Monoclinic HfTaNb2Ti2C6 from first principles

This crystal was built from HfTa3Ti2C6 (C2/m; itself made from TiTaC2 by substitution) by replacing 66.7% of the Ta by Nb in an ordered pattern.

The geometry is from r2SCAN (VASP, 520 eV cutoff) under symmetry constraints. Values from PBEsol (Quantum ESPRESSO) and the machine-learned potential PET-OMAD-S follow a separate relaxation.

Computing times, on virtual CPUs of a shared Intel Xeon server
Method | k-points | One run
r2SCAN (VASP) | 7×7×6 | not given
r2SCAN (GPAW) | 7×7×6 | 5.5 min on 8 CPUs
PBEsol (Quantum ESPRESSO) | 7×7×6 | not given
revTPSS (VASP) | 7×7×6 | not given
PET-OMAD-S | n/a | under 1 s on 1 CPU
One run is the wall time to compute the 12-atom cell from scratch, at fixed geometry with those k-points, plus any analysis of its bands, orbitals and charges, which differs between methods.

The formation energy's elemental references include diamond-cubic C. The density of states is a broadened average over interpolated bands, and can be 20% or more from the value at the Fermi level itself.

The crystal is monoclinic (C2). Its primitive cell in POSCAR format:
HfTaNb2Ti2C6
1.0
2.7291 -4.7292 -0.0009
2.7291 4.7292 -0.0009
-1.821 0 5.1548
C Ti Hf Ta Nb
6 2 1 1 2
Direct
0.9205 0.5816 0.751
0.4184 0.0795 0.249
0.5834 0.9239 0.7503
0.0761 0.4166 0.2497
0.2457 0.2437 0.7489
0.7563 0.7543 0.2511
0.1664 0.8336 0.5
0.8335 0.1665 0.5
0.4997 0.5003 0.5
0.6673 0.3327 0
0.3323 0.6677 0
0.0004 0.9996 0

Formation energy (eV/atom): r2SCAN gives −0.926, PBEsol gives −0.827, PET-OMAD-S gives −0.846
Volume per atom (Å³): r2SCAN gives 11.09, PBEsol gives 10.85, PET-OMAD-S gives 10.84
Bulk modulus (GPa): PET-OMAD-S gives 261
Density of states within 0.4 eV of E_F (states/eV per atom): r2SCAN gives 0.29, PBEsol gives 0.30

It has no band gap in r2SCAN, and the states at the Fermi level are mainly Nb d and Ti d.

At 0 K, PET-OMAD-S finds no imaginary vibration at the zone centre.